Relaxed structures: Co4NiSi10

The amount of Sn in Co4NiSi10 was varied, by putting it in place of one Si atom (site 5 of 5) in cells of 45 and 15 atoms. In each cell the atoms and the lattice relaxed.

Co4NiSi10 (R-3m), relaxed in LDA:
{"group": "R-3m", "cell": {"a": 3.733, "c": 45.779}, "sites": [["Co", "6c", 0, 0, 0.1001], ["Co", "6c", 0, 0, 0.3001], ["Ni", "3b", 0, 0, 0.5], ["Si", "6c", 0, 0, 0.0499], ["Si", "6c", 0, 0, 0.1492], ["Si", "6c", 0, 0, 0.2505], ["Si", "6c", 0, 0, 0.3499], ["Si", "6c", 0, 0, 0.4488]]}

Sn substituting for Si (site 5 of 5) in Co4NiSi10 (R-3m), 3.33% Sn, relaxed in LDA:
45
Lattice="-5.6239 -3.2469 0.0021 5.6277 -3.2536 -0.0011 1.8702 1.0798 15.3823" pbc="T T T"
Si 0.003 -4.333 0.785
Si -1.873 -1.082 0.785
Si 1.876 -1.084 0.783
Co -3.75 -2.165 1.543
Co 0 -2.167 1.548
Co 3.751 -2.169 1.541
Si -1.875 -3.25 2.294
Si 1.875 -3.253 2.293
Si 5.625 -3.254 2.292
Si -3.75 -2.166 3.811
Si 0.002 -2.166 3.813
Si 3.75 -2.169 3.809
Co 1.876 -3.258 4.594
Co 5.621 -3.251 4.593
Co -1.871 -3.248 4.594
Si -0.001 -4.335 5.308
Si -1.877 -1.085 5.308
Si 1.873 -1.086 5.272
Si 1.876 -3.254 6.837
Si 5.625 -3.254 6.836
Si -1.873 -3.249 6.838
Ni 1.873 -1.086 7.56
Ni 0 -4.335 7.66
Ni -1.877 -1.084 7.66
Si 1.875 -5.351 8.467
Si -0.062 -2.203 8.467
Si 3.808 -2.206 8.466
Si 0.001 -4.334 10.042
Si -1.876 -1.083 10.042
Sn 1.875 -1.085 10.005
Co 1.876 -5.314 10.803
Co -0.092 -2.221 10.803
Co 3.84 -2.223 10.802
Si 1.873 -3.264 11.643
Si 5.615 -3.251 11.642
Si -1.867 -3.245 11.644
Si 1.876 -5.412 13.118
Si -0.008 -2.172 13.118
Si 3.756 -2.175 13.117
Co -1.886 -3.257 13.887
Co 1.874 -3.243 13.886
Co 0.006 -0.007 13.886
Si -0.003 -4.336 14.641
Si -1.879 -1.085 14.641
Si 1.871 -1.087 14.65

Sn substituting for Si (site 5 of 5) in Co4NiSi10 (R-3m), 10% Sn, relaxed in LDA:
15
Lattice="3.7619 0 0 -1.8809 -3.2579 0 0 2.1719 -15.8694" pbc="T T T"
Si 1.881 1.086 -14.997
Co 0 0 -14.261
Si 1.881 -1.086 -13.518
Si 0 0 -11.995
Co 1.881 -1.086 -11.212
Si 1.881 1.086 -10.524
Si 1.881 -1.086 -8.986
Ni 1.881 1.086 -8.159
Si 0 0 -7.402
Sn 0 -2.172 -5.603
Co 0 0 -4.44
Si 1.881 -1.086 -3.661
Si 0 0 -2.179
Co 1.881 -1.086 -1.41
Si 0 -2.172 -0.674
